Relaxed structures: Sn2OS

In Sn2OS, every Sn atom was replaced by Ge or Pb. Each began in the structure of Sn2OS, and the atoms and the lattice relaxed within its symmetry.

Sn2OS (P-4m2), unstable to distortion according to a learned potential, relaxed in rev-vdW-DF2 (VASP):
{"group": "P-4m2", "cell": {"a": 4.33, "c": 4.713}, "sites": [["O", "1a", 0, 0, 0], ["S", "1b", 0.5, 0.5, 0], ["Sn", "2g", 0, 0.5, 0.2737]]}

Ge2OS (P-4m2), unstable to distortion according to a learned potential, relaxed in rev-vdW-DF2 (VASP):
{"group": "P-4m2", "cell": {"a": 4.136, "c": 4.233}, "sites": [["Ge", "2g", 0, 0.5, 0.2672], ["O", "1a", 0, 0, 0], ["S", "1b", 0.5, 0.5, 0]]}

Pb2OS (P-4m2), held on the lattice of Sn2OS, relaxed in rev-vdW-DF2 (VASP):
{"group": "P-4m2", "cell": {"a": 4.33, "c": 4.714}, "sites": [["O", "1a", 0, 0, 0], ["Pb", "2g", 0, 0.5, 0.292], ["S", "1b", 0.5, 0.5, 0]]}
